K3TaSb2O9 (Cmmm)

This crystal was built from K3TaNb2O9 (Cmmm; itself made from KNbO3 by substitution) by replacing Nb by Sb.

How was it computed?
We optimised the atoms and lattice with plane-wave PBEsol in Quantum ESPRESSO, keeping the symmetry. We then ran the hybrid HSE06@PBE (GPAW) on the result. For comparison we relaxed it with the machine-learned potential MACE-MPA-0.

Computing times, on virtual CPUs of a shared server
Method | k-points | One run
PBEsol (Quantum ESPRESSO) | 5×5×6 | 4.4 min on 8 CPUs
HSE06@PBE (GPAW) | 3×3×3 | not given
MACE-MPA-0 | n/a | under 1 s on 1 CPU
One run is the wall time to compute the 15-atom cell from scratch, at fixed geometry with those k-points, plus any analysis of its bands, orbitals and charges, which differs between methods.

The HSE06@PBE k-mesh misses a band edge, which was reached by a step of 0.12 eV along the PBEsol bands.

Where are the atoms?
data_K3TaSb2O9
_symmetry_space_group_name_H-M 'Cmmm'
_symmetry_Int_Tables_number 65
_cell_length_a 5.624
_cell_length_b 16.871
_cell_length_c 3.988
_cell_angle_alpha 90
_cell_angle_beta 90
_cell_angle_gamma 90
loop_
_atom_site_label
_atom_site_fract_x
_atom_site_fract_y
_atom_site_fract_z
O1 0.25 0.25 0.5
O2 0 0.3348 0
O3 0.2495 0.083 0.5
O4 0 0 0
K1 0 0.1671 0
K2 0 0.5 0
Sb1 0 0.3336 0.5
Ta1 0 0 0.5

Ta has 6 O at 1.98 to 1.99 Å; Sb has 6 O at 1.99 Å.

What is known of its stability?
At 0 K, MACE-MPA-0 finds no imaginary vibration in a supercell of 30 atoms.

What does the calculation predict?
Property | PBEsol | HSE06@PBE | MACE-MPA-0
Band gap (eV) | 0.57 | 2.23 | n/a
Formation energy (eV/atom) | −1.966 | n/a | −2.052
Volume per atom (Å³) | 12.61 | n/a | 13.06
Bulk modulus (GPa) | n/a | n/a | 149

In PBEsol the gap is indirect; the valence edge is mainly O p; the conduction edge is mainly Sb s and O p.